Relaxed structures: La2Au4Ga3Si

In La2Au4Ga3Si, one Au atom in 12 (site 1 of 3) was replaced by Cu, Cd or In. All runs used one cell of 30 atoms, in which the atoms and the lattice relaxed.

La2Au4Ga3Si (C222), relaxed in r2SCAN:
{"group": "C222", "cell": {"a": 6.331, "b": 6.333, "c": 10.263}, "sites": [["Au", "2a", 0, 0, 0], ["Au", "2b", 0, 0.5, 0], ["Au", "4k", 0.25, 0.25, 0.6209], ["Ga", "2c", 0, 0.5, 0.5], ["Ga", "4k", 0.25, 0.25, 0.8687], ["La", "4k", 0.25, 0.25, 0.2525], ["Si", "2d", 0, 0, 0.5]]}

La2Au4Ga3Si (started in C222), relaxed in PBEsol (doubtful: it relaxed to a cell whose proportions differ from the given one's by over 8%):
{"group": "P-4m2", "cell": {"a": 4.442, "c": 10.168}, "sites": [["Au", "1a", 0, 0, 0], ["Au", "1b", 0.5, 0.5, 0], ["Au", "2g", 0, 0.5, 0.379], ["Ga", "1c", 0.5, 0.5, 0.5], ["Ga", "2g", 0, 0.5, 0.1318], ["La", "2g", 0, 0.5, 0.747], ["Si", "1d", 0, 0, 0.5]]}

La2Au4Ga3Si (C222), relaxed in HSE06:
{"group": "C222", "cell": {"a": 6.321, "b": 6.324, "c": 10.31}, "sites": [["Au", "2a", 0, 0, 0], ["Au", "2b", 0, 0.5, 0], ["Au", "4k", 0.25, 0.25, 0.6211], ["Ga", "2c", 0, 0.5, 0.5], ["Ga", "4k", 0.25, 0.25, 0.8682], ["La", "4k", 0.25, 0.25, 0.2536], ["Si", "2d", 0, 0, 0.5]]}

La2Au4Ga3Si (C222), relaxed in HISS:
{"group": "C222", "cell": {"a": 6.299, "b": 6.303, "c": 10.303}, "sites": [["Au", "2a", 0, 0, 0], ["Au", "2b", 0, 0.5, 0], ["Au", "4k", 0.25, 0.25, 0.6208], ["Ga", "2c", 0, 0.5, 0.5], ["Ga", "4k", 0.25, 0.25, 0.8682], ["La", "4k", 0.25, 0.25, 0.2539], ["Si", "2d", 0, 0, 0.5]]}

Cu substituting for Au (site 1 of 3) in La2Au4Ga3Si (C222), 1 in 12, relaxed in r2SCAN:
{"group": "C222", "cell": {"a": 6.295, "b": 18.9, "c": 10.28}, "sites": [["Au", "2b", 0, 0.5, 0], ["Au", "4g", 0, 0.164, 0], ["Au", "4g", 0, 0.3355, 0], ["Au", "4k", 0.25, 0.25, 0.3761], ["Au", "8l", 0.2496, 0.4162, 0.6221], ["Cu", "2a", 0, 0, 0], ["Ga", "2c", 0, 0.5, 0.5], ["Ga", "4h", 0, 0.1672, 0.5], ["Ga", "4k", 0.25, 0.25, 0.1281], ["Ga", "8l", 0.2394, 0.079, 0.8704], ["La", "4k", 0.25, 0.25, 0.7506], ["La", "8l", 0.2493, 0.4171, 0.2514], ["Si", "2d", 0, 0, 0.5], ["Si", "4h", 0, 0.3329, 0.5]]}

Cu substituting for Au (site 1 of 3) in La2Au4Ga3Si (C222), 1 in 12, relaxed in PBEsol (doubtful: it relaxed to a cell whose proportions differ from the given one's by over 8%):
{"group": "C222", "cell": {"a": 6.248, "b": 18.763, "c": 10.175}, "sites": [["Au", "2b", 0, 0.5, 0], ["Au", "4g", 0, 0.1645, 0], ["Au", "4g", 0, 0.3359, 0], ["Au", "4k", 0.25, 0.25, 0.3761], ["Au", "8l", 0.2495, 0.4162, 0.6223], ["Cu", "2a", 0, 0, 0], ["Ga", "2c", 0, 0.5, 0.5], ["Ga", "4h", 0, 0.1671, 0.5], ["Ga", "4k", 0.25, 0.25, 0.1285], ["Ga", "8l", 0.2385, 0.0789, 0.8701], ["La", "4k", 0.25, 0.25, 0.7499], ["La", "8l", 0.2492, 0.417, 0.252], ["Si", "2d", 0, 0, 0.5], ["Si", "4h", 0, 0.333, 0.5]]}

Cu substituting for Au (site 1 of 3) in La2Au4Ga3Si (C222), 1 in 12, relaxed in HSE06:
{"group": "C222", "cell": {"a": 6.289, "b": 18.887, "c": 10.324}, "sites": [["Au", "2b", 0, 0.5, 0], ["Au", "4g", 0, 0.1645, 0], ["Au", "4g", 0, 0.3346, 0], ["Au", "4k", 0.25, 0.25, 0.3768], ["Au", "8l", 0.2498, 0.4164, 0.6223], ["Cu", "2a", 0, 0, 0], ["Ga", "2c", 0, 0.5, 0.5], ["Ga", "4h", 0, 0.1669, 0.5], ["Ga", "4k", 0.25, 0.25, 0.1296], ["Ga", "8l", 0.2421, 0.08, 0.87], ["La", "4k", 0.25, 0.25, 0.7487], ["La", "8l", 0.249, 0.417, 0.2526], ["Si", "2d", 0, 0, 0.5], ["Si", "4h", 0, 0.3332, 0.5]]}

Cu substituting for Au (site 1 of 3) in La2Au4Ga3Si (C222), 1 in 12, relaxed in HISS:
{"group": "C222", "cell": {"a": 6.27, "b": 18.823, "c": 10.317}, "sites": [["Au", "2b", 0, 0.5, 0], ["Au", "4g", 0, 0.1646, 0], ["Au", "4g", 0, 0.3342, 0], ["Au", "4k", 0.25, 0.25, 0.3774], ["Au", "8l", 0.2498, 0.4165, 0.6221], ["Cu", "2a", 0, 0, 0], ["Ga", "2c", 0, 0.5, 0.5], ["Ga", "4h", 0, 0.1668, 0.5], ["Ga", "4k", 0.25, 0.25, 0.1301], ["Ga", "8l", 0.2426, 0.0802, 0.8702], ["La", "4k", 0.25, 0.25, 0.7482], ["La", "8l", 0.249, 0.417, 0.2527], ["Si", "2d", 0, 0, 0.5], ["Si", "4h", 0, 0.3332, 0.5]]}

Cd substituting for Au (site 1 of 3) in La2Au4Ga3Si (C222), 1 in 12, relaxed in r2SCAN:
{"group": "C222", "cell": {"a": 6.302, "b": 18.929, "c": 10.402}, "sites": [["Au", "2b", 0, 0.5, 0], ["Au", "4g", 0, 0.1621, 0], ["Au", "4g", 0, 0.3328, 0], ["Au", "4k", 0.25, 0.25, 0.374], ["Au", "8l", 0.2499, 0.0844, 0.6176], ["Cd", "2a", 0, 0, 0], ["Ga", "2c", 0, 0.5, 0.5], ["Ga", "4h", 0, 0.1691, 0.5], ["Ga", "4k", 0.25, 0.25, 0.1282], ["Ga", "8l", 0.2392, 0.4149, 0.8615], ["La", "4k", 0.25, 0.25, 0.751], ["La", "8l", 0.2495, 0.4165, 0.2574], ["Si", "2d", 0, 0, 0.5], ["Si", "4h", 0, 0.3314, 0.5]]}

Cd substituting for Au (site 1 of 3) in La2Au4Ga3Si (C222), 1 in 12, relaxed in PBEsol (doubtful: it relaxed to a cell whose proportions differ from the given one's by over 8%):
{"group": "C222", "cell": {"a": 6.255, "b": 18.786, "c": 10.294}, "sites": [["Au", "2b", 0, 0.5, 0], ["Au", "4g", 0, 0.1628, 0], ["Au", "4g", 0, 0.3328, 0], ["Au", "4k", 0.25, 0.25, 0.3746], ["Au", "8l", 0.2498, 0.0842, 0.618], ["Cd", "2a", 0, 0, 0], ["Ga", "2c", 0, 0.5, 0.5], ["Ga", "4h", 0, 0.1688, 0.5], ["Ga", "4k", 0.25, 0.25, 0.1292], ["Ga", "8l", 0.2399, 0.415, 0.8618], ["La", "4k", 0.25, 0.25, 0.7497], ["La", "8l", 0.2495, 0.4165, 0.2577], ["Si", "2d", 0, 0, 0.5], ["Si", "4h", 0, 0.3317, 0.5]]}

Cd substituting for Au (site 1 of 3) in La2Au4Ga3Si (C222), 1 in 12, relaxed in HSE06:
{"group": "C222", "cell": {"a": 6.295, "b": 18.917, "c": 10.439}, "sites": [["Au", "2b", 0, 0.5, 0], ["Au", "4g", 0, 0.1623, 0], ["Au", "4g", 0, 0.3331, 0], ["Au", "4k", 0.25, 0.25, 0.3738], ["Au", "8l", 0.2499, 0.0844, 0.6174], ["Cd", "2a", 0, 0, 0], ["Ga", "2c", 0, 0.5, 0.5], ["Ga", "4h", 0, 0.1692, 0.5], ["Ga", "4k", 0.25, 0.25, 0.1284], ["Ga", "8l", 0.2386, 0.4147, 0.8608], ["La", "4k", 0.25, 0.25, 0.7499], ["La", "8l", 0.2495, 0.4166, 0.2591], ["Si", "2d", 0, 0, 0.5], ["Si", "4h", 0, 0.3312, 0.5]]}

Cd substituting for Au (site 1 of 3) in La2Au4Ga3Si (C222), 1 in 12, relaxed in HISS:
{"group": "C222", "cell": {"a": 6.273, "b": 18.851, "c": 10.432}, "sites": [["Au", "2b", 0, 0.5, 0], ["Au", "4g", 0, 0.1625, 0], ["Au", "4g", 0, 0.333, 0], ["Au", "4k", 0.25, 0.25, 0.3743], ["Au", "8l", 0.25, 0.4156, 0.6172], ["Cd", "2a", 0, 0, 0], ["Ga", "2c", 0, 0.5, 0.5], ["Ga", "4h", 0, 0.1691, 0.5], ["Ga", "4k", 0.25, 0.25, 0.1287], ["Ga", "8l", 0.2388, 0.4146, 0.8608], ["La", "4k", 0.25, 0.25, 0.7496], ["La", "8l", 0.2496, 0.4167, 0.259], ["Si", "2d", 0, 0, 0.5], ["Si", "4h", 0, 0.3312, 0.5]]}

In substituting for Au (site 1 of 3) in La2Au4Ga3Si (C222), 1 in 12, relaxed in r2SCAN:
{"group": "C222", "cell": {"a": 6.298, "b": 18.904, "c": 10.443}, "sites": [["Au", "2b", 0, 0.5, 0], ["Au", "4g", 0, 0.1626, 0], ["Au", "4g", 0, 0.3324, 0], ["Au", "4k", 0.25, 0.25, 0.374], ["Au", "8l", 0.2496, 0.0842, 0.617], ["Ga", "2c", 0, 0.5, 0.5], ["Ga", "4h", 0, 0.1691, 0.5], ["Ga", "4k", 0.25, 0.25, 0.129], ["Ga", "8l", 0.2364, 0.4137, 0.8595], ["In", "2a", 0, 0, 0], ["La", "4k", 0.25, 0.25, 0.7495], ["La", "8l", 0.25, 0.4166, 0.2585], ["Si", "2d", 0, 0, 0.5], ["Si", "4h", 0, 0.3314, 0.5]]}

In substituting for Au (site 1 of 3) in La2Au4Ga3Si (C222), 1 in 12, relaxed in PBEsol (doubtful: it relaxed to a cell whose proportions differ from the given one's by over 8%):
{"group": "C222", "cell": {"a": 6.252, "b": 18.758, "c": 10.338}, "sites": [["Au", "2b", 0, 0.5, 0], ["Au", "4g", 0, 0.1632, 0], ["Au", "4g", 0, 0.3321, 0], ["Au", "4k", 0.25, 0.25, 0.3746], ["Au", "8l", 0.2495, 0.0841, 0.6173], ["Ga", "2c", 0, 0.5, 0.5], ["Ga", "4h", 0, 0.1689, 0.5], ["Ga", "4k", 0.25, 0.25, 0.1302], ["Ga", "8l", 0.2361, 0.4135, 0.8596], ["In", "2a", 0, 0, 0], ["La", "4k", 0.25, 0.25, 0.7482], ["La", "8l", 0.2499, 0.0833, 0.2587], ["Si", "2d", 0, 0, 0.5], ["Si", "4h", 0, 0.3316, 0.5]]}

In substituting for Au (site 1 of 3) in La2Au4Ga3Si (C222), 1 in 12, relaxed in HSE06:
{"group": "C222", "cell": {"a": 6.289, "b": 18.886, "c": 10.478}, "sites": [["Au", "2b", 0, 0.5, 0], ["Au", "4g", 0, 0.163, 0], ["Au", "4g", 0, 0.3325, 0], ["Au", "4k", 0.25, 0.25, 0.3741], ["Au", "8l", 0.2496, 0.0842, 0.617], ["Ga", "2c", 0, 0.5, 0.5], ["Ga", "4h", 0, 0.1691, 0.5], ["Ga", "4k", 0.25, 0.25, 0.1296], ["Ga", "8l", 0.2362, 0.4134, 0.8589], ["In", "2a", 0, 0, 0], ["La", "4k", 0.25, 0.25, 0.7479], ["La", "8l", 0.2498, 0.0832, 0.2599], ["Si", "2d", 0, 0, 0.5], ["Si", "4h", 0, 0.3314, 0.5]]}

In substituting for Au (site 1 of 3) in La2Au4Ga3Si (C222), 1 in 12, relaxed in HISS:
{"group": "C222", "cell": {"a": 6.268, "b": 18.821, "c": 10.467}, "sites": [["Au", "2b", 0, 0.5, 0], ["Au", "4g", 0, 0.1632, 0], ["Au", "4g", 0, 0.3327, 0], ["Au", "4k", 0.25, 0.25, 0.3745], ["Au", "8l", 0.2497, 0.0842, 0.6169], ["Ga", "2c", 0, 0.5, 0.5], ["Ga", "4h", 0, 0.1691, 0.5], ["Ga", "4k", 0.25, 0.25, 0.1298], ["Ga", "8l", 0.237, 0.4135, 0.859], ["In", "2a", 0, 0, 0], ["La", "4k", 0.25, 0.25, 0.7477], ["La", "8l", 0.2499, 0.0832, 0.2599], ["Si", "2d", 0, 0, 0.5], ["Si", "4h", 0, 0.3313, 0.5]]}
